Relaxed structures: Ga3NP2

In Ga3NP2, every Ga atom was replaced by Al or In. Each began in the structure of Ga3NP2, and the atoms and the lattice relaxed within its symmetry.

Ga3NP2 (P3m1), relaxed in rSCAN (GPAW):
{"group": "P3m1", "cell": {"a": 3.664, "c": 9.011}, "sites": [["Ga", "1a", 0, 0, 0.9706], ["Ga", "1b", "1/3", "2/3", 0.6927], ["Ga", "1c", "2/3", "1/3", 0.3324], ["N", "1a", 0, 0, 0.7511], ["P", "1b", "1/3", "2/3", 0.4314], ["P", "1c", "2/3", "1/3", 0.0717]]}

Al3NP2 (P3m1), relaxed in rSCAN (GPAW):
{"group": "P3m1", "cell": {"a": 3.61, "c": 8.961}, "sites": [["Al", "1a", 0, 0, 0.9642], ["Al", "1b", "1/3", "2/3", 0.6961], ["Al", "1c", "2/3", "1/3", 0.3318], ["N", "1a", 0, 0, 0.7531], ["P", "1b", "1/3", "2/3", 0.435], ["P", "1c", "2/3", "1/3", 0.0698]]}

In3NP2 (P3m1), relaxed in rSCAN (GPAW):
{"group": "P3m1", "cell": {"a": 3.958, "c": 9.762}, "sites": [["In", "1a", 0, 0, 0.9718], ["In", "1b", "1/3", "2/3", 0.6922], ["In", "1c", "2/3", "1/3", 0.3316], ["N", "1a", 0, 0, 0.75], ["P", "1b", "1/3", "2/3", 0.4316], ["P", "1c", "2/3", "1/3", 0.0728]]}

Al3NP2 (P3m1), held on the lattice of Ga3NP2, relaxed in rSCAN (GPAW):
{"group": "P3m1", "cell": {"a": 3.664, "c": 9.011}, "sites": [["Al", "1a", 0, 0, 0.9649], ["Al", "1b", "1/3", "2/3", 0.6959], ["Al", "1c", "2/3", "1/3", 0.3323], ["N", "1a", 0, 0, 0.7541], ["P", "1b", "1/3", "2/3", 0.4338], ["P", "1c", "2/3", "1/3", 0.0691]]}
